Relaxed structures: HfSn2SiO8

A uniaxial stress strained HfSn2SiO8 along [010]. Positive strain is tensile. Indices refer to the conventional cell of the ordered crystal (Cmm2). The atoms and the rest of the lattice relaxed, so that the only stress is the imposed one.

HfSn2SiO8 (Cmm2), -0.75% uniaxial strain along [010], relaxed in PBEsol (VASP):
{"group": "Cmm2", "cell": {"a": 6.521, "b": 6.551, "c": 6.186}, "sites": [["Hf", "2a", 0, 0, 0.5132], ["O", "4d", 0.1844, 0.5, 0.9731], ["O", "4d", 0.1846, 0.5, 0.5316], ["O", "4e", 0, 0.1921, 0.2488], ["O", "4e", 0, 0.2216, 0.7451], ["Si", "2b", 0, 0.5, 0.7505], ["Sn", "2a", 0, 0, 0.9876], ["Sn", "2b", 0, 0.5, 0.2516]]}

HfSn2SiO8 (Cmm2), -1.5% uniaxial strain along [010], relaxed in PBEsol (VASP):
{"group": "Cmm2", "cell": {"a": 6.471, "b": 6.547, "c": 6.2}, "sites": [["Hf", "2a", 0, 0, 0.5131], ["O", "4d", 0.1843, 0.5, 0.9731], ["O", "4d", 0.1845, 0.5, 0.5319], ["O", "4e", 0, 0.1922, 0.2488], ["O", "4e", 0, 0.2216, 0.745], ["Si", "2b", 0, 0.5, 0.7504], ["Sn", "2a", 0, 0, 0.9873], ["Sn", "2b", 0, 0.5, 0.2517]]}

HfSn2SiO8 (Cmm2), -2.25% uniaxial strain along [010], relaxed in PBEsol (VASP):
{"group": "Cmm2", "cell": {"a": 6.422, "b": 6.542, "c": 6.215}, "sites": [["Hf", "2a", 0, 0, 0.5129], ["O", "4d", 0.1842, 0.5, 0.9731], ["O", "4d", 0.1843, 0.5, 0.5322], ["O", "4e", 0, 0.1922, 0.2487], ["O", "4e", 0, 0.2217, 0.745], ["Si", "2b", 0, 0.5, 0.7504], ["Sn", "2a", 0, 0, 0.9869], ["Sn", "2b", 0, 0.5, 0.2519]]}

HfSn2SiO8 (Cmm2), -2.25% uniaxial strain along [010], other dimensions held, relaxed in PBEsol (VASP):
{"group": "Cmm2", "cell": {"a": 6.422, "b": 6.555, "c": 6.173}, "sites": [["Hf", "2a", 0, 0, 0.5128], ["O", "4d", 0.1844, 0.5, 0.9731], ["O", "4d", 0.1844, 0.5, 0.5322], ["O", "4e", 0, 0.1926, 0.2486], ["O", "4e", 0, 0.222, 0.7449], ["Si", "2b", 0, 0.5, 0.7507], ["Sn", "2a", 0, 0, 0.987], ["Sn", "2b", 0, 0.5, 0.252]]}
